Relaxed structures: CaZn

In CaZn, every Zn atom was replaced by Mg, Ga or Cd. Each began in the structure of CaZn, and the atoms and the lattice relaxed within its symmetry.

CaZn (Pnma), relaxed in r2SCAN (our DFT code):
{"group": "Pnma", "cell": {"a": 7.987, "b": 4.445, "c": 5.916}, "sites": [["Ca", "4c", 0.1785, 0.25, 0.1179], ["Zn", "4c", 0.0282, 0.25, 0.6032]]}

CaZn (Pnma), relaxed in PBEsol (our DFT code):
{"group": "Pnma", "cell": {"a": 7.8, "b": 4.415, "c": 5.885}, "sites": [["Ca", "4c", 0.1778, 0.25, 0.1204], ["Zn", "4c", 0.0298, 0.25, 0.6079]]}

CaZn (Pnma), relaxed in optPBE-vdW (VASP):
{"group": "Pnma", "cell": {"a": 7.84, "b": 4.515, "c": 5.988}, "sites": [["Ca", "4c", 0.1781, 0.25, 0.1247], ["Zn", "4c", 0.033, 0.25, 0.6182]]}

CaZn (Pnma), relaxed in r2SCAN+D4 (our DFT code):
{"group": "Pnma", "cell": {"a": 7.946, "b": 4.442, "c": 5.894}, "sites": [["Ca", "4c", 0.1783, 0.25, 0.1178], ["Zn", "4c", 0.0283, 0.25, 0.6034]]}

CaZn (Pnma), relaxed in HISS (our DFT code):
{"group": "Pnma", "cell": {"a": 8.221, "b": 4.463, "c": 6.046}, "sites": [["Ca", "4c", 0.1788, 0.25, 0.1186], ["Zn", "4c", 0.0273, 0.25, 0.6012]]}

CaZn (Pnma), relaxed in HSE06 (our DFT code):
{"group": "Pnma", "cell": {"a": 8.162, "b": 4.471, "c": 6.036}, "sites": [["Ca", "4c", 0.1787, 0.25, 0.1192], ["Zn", "4c", 0.0285, 0.25, 0.6048]]}

CaZn (Pnma), relaxed in LDA (CP2K):
{"group": "Pnma", "cell": {"a": 7.687, "b": 4.358, "c": 5.765}, "sites": [["Ca", "4c", 0.1778, 0.25, 0.119], ["Zn", "4c", 0.0297, 0.25, 0.6069]]}

CaMg (Pnma), unstable to distortion according to a learned potential, relaxed in r2SCAN (our DFT code):
{"group": "Pnma", "cell": {"a": 6.222, "b": 5.693, "c": 7.053}, "sites": [["Ca", "4c", 0.111, 0.25, 0.1236], ["Mg", "4c", 0.0709, 0.25, 0.625]]}

CaMg (Pnma), unstable to distortion according to a learned potential, relaxed in PBEsol (our DFT code):
{"group": "Pnma", "cell": {"a": 6.206, "b": 5.637, "c": 6.936}, "sites": [["Ca", "4c", 0.1134, 0.25, 0.124], ["Mg", "4c", 0.0737, 0.25, 0.625]]}

CaMg (Pnma), unstable to distortion according to a learned potential, relaxed in optPBE-vdW (VASP):
{"group": "Pnma", "cell": {"a": 6.376, "b": 5.645, "c": 6.949}, "sites": [["Ca", "4c", 0.1205, 0.25, 0.125], ["Mg", "4c", 0.073, 0.25, 0.6249]]}

CaMg (Pnma), unstable to distortion according to a learned potential, relaxed in r2SCAN+D4 (our DFT code):
{"group": "Pnma", "cell": {"a": 5.998, "b": 5.681, "c": 7.175}, "sites": [["Ca", "4c", 0.0939, 0.25, 0.1231], ["Mg", "4c", 0.0635, 0.25, 0.6253]]}

CaMg (Pnma), unstable to distortion according to a learned potential, relaxed in HSE06 (our DFT code):
{"group": "Pnma", "cell": {"a": 6.468, "b": 5.688, "c": 7.0}, "sites": [["Ca", "4c", 0.1246, 0.25, 0.1258], ["Mg", "4c", 0.0698, 0.25, 0.6251]]}

CaGa (Pnma), relaxed in r2SCAN (our DFT code):
{"group": "Pnma", "cell": {"a": 8.115, "b": 4.305, "c": 6.021}, "sites": [["Ca", "4c", 0.1782, 0.25, 0.1248], ["Ga", "4c", 0.0244, 0.25, 0.6153]]}

CaGa (Pnma), relaxed in PBEsol (our DFT code):
{"group": "Pnma", "cell": {"a": 7.981, "b": 4.288, "c": 5.972}, "sites": [["Ca", "4c", 0.178, 0.25, 0.1247], ["Ga", "4c", 0.0264, 0.25, 0.6173]]}

CaGa (Pnma), relaxed in optPBE-vdW (VASP):
{"group": "Pnma", "cell": {"a": 8.017, "b": 4.383, "c": 6.042}, "sites": [["Ca", "4c", 0.1778, 0.25, 0.1261], ["Ga", "4c", 0.0276, 0.25, 0.6234]]}

CaGa (Pnma), relaxed in r2SCAN+D4 (our DFT code):
{"group": "Pnma", "cell": {"a": 8.083, "b": 4.296, "c": 5.992}, "sites": [["Ca", "4c", 0.1782, 0.25, 0.1245], ["Ga", "4c", 0.0245, 0.25, 0.6157]]}

CaGa (Pnma), relaxed in HSE06 (our DFT code):
{"group": "Pnma", "cell": {"a": 8.161, "b": 4.333, "c": 6.088}, "sites": [["Ca", "4c", 0.177, 0.25, 0.1242], ["Ga", "4c", 0.0247, 0.25, 0.6148]]}

CaCd (Pnma), relaxed in r2SCAN (our DFT code):
{"group": "Pnma", "cell": {"a": 7.657, "b": 4.914, "c": 6.338}, "sites": [["Ca", "4c", 0.1752, 0.25, 0.1344], ["Cd", "4c", 0.0367, 0.25, 0.6317]]}

CaCd (Pnma), relaxed in PBEsol (our DFT code):
{"group": "Pnma", "cell": {"a": 7.445, "b": 4.91, "c": 6.259}, "sites": [["Ca", "4c", 0.1734, 0.25, 0.1354], ["Cd", "4c", 0.0382, 0.25, 0.6321]]}

CaCd (Pnma), relaxed in optPBE-vdW (VASP):
{"group": "Pnma", "cell": {"a": 7.599, "b": 4.993, "c": 6.334}, "sites": [["Ca", "4c", 0.1756, 0.25, 0.1382], ["Cd", "4c", 0.0397, 0.25, 0.6407]]}

CaCd (Pnma), relaxed in r2SCAN+D4 (our DFT code):
{"group": "Pnma", "cell": {"a": 7.56, "b": 4.936, "c": 6.308}, "sites": [["Ca", "4c", 0.1747, 0.25, 0.1354], ["Cd", "4c", 0.0372, 0.25, 0.6319]]}

CaCd (Pnma), relaxed in HISS (our DFT code):
{"group": "Pnma", "cell": {"a": 7.746, "b": 4.927, "c": 6.497}, "sites": [["Ca", "4c", 0.1727, 0.25, 0.1325], ["Cd", "4c", 0.0373, 0.25, 0.6293]]}

CaCd (Pnma), relaxed in HSE06 (our DFT code):
{"group": "Pnma", "cell": {"a": 7.709, "b": 4.934, "c": 6.476}, "sites": [["Ca", "4c", 0.1728, 0.25, 0.1331], ["Cd", "4c", 0.0379, 0.25, 0.6315]]}

CaCd (Pnma), relaxed in LDA (CP2K):
{"group": "Pnma", "cell": {"a": 7.356, "b": 4.854, "c": 6.152}, "sites": [["Ca", "4c", 0.1734, 0.25, 0.1346], ["Cd", "4c", 0.0381, 0.25, 0.6316]]}

CaCd (Pnma), held on the lattice of CaZn, relaxed in r2SCAN (our DFT code):
{"group": "Pnma", "cell": {"a": 7.985, "b": 4.443, "c": 5.921}, "sites": [["Ca", "4c", 0.1828, 0.25, 0.1322], ["Cd", "4c", 0.0358, 0.25, 0.6438]]}

CaCd (Pnma), held on the lattice of CaZn, relaxed in PBEsol (our DFT code):
{"group": "Pnma", "cell": {"a": 7.8, "b": 4.415, "c": 5.885}, "sites": [["Ca", "4c", 0.1811, 0.25, 0.1317], ["Cd", "4c", 0.0367, 0.25, 0.6429]]}

CaCd (Pnma), held on the lattice of CaZn, relaxed in optPBE-vdW (VASP):
{"group": "Pnma", "cell": {"a": 7.835, "b": 4.515, "c": 5.992}, "sites": [["Ca", "4c", 0.1816, 0.25, 0.1356], ["Cd", "4c", 0.0384, 0.25, 0.6487]]}

CaCd (Pnma), held on the lattice of CaZn, relaxed in r2SCAN+D4 (our DFT code):
{"group": "Pnma", "cell": {"a": 7.943, "b": 4.442, "c": 5.895}, "sites": [["Ca", "4c", 0.1832, 0.25, 0.1334], ["Cd", "4c", 0.0357, 0.25, 0.6445]]}

CaCd (Pnma), held on the lattice of CaZn, relaxed in HSE06 (our DFT code):
{"group": "Pnma", "cell": {"a": 8.155, "b": 4.472, "c": 6.04}, "sites": [["Ca", "4c", 0.1815, 0.25, 0.1282], ["Cd", "4c", 0.0358, 0.25, 0.6386]]}
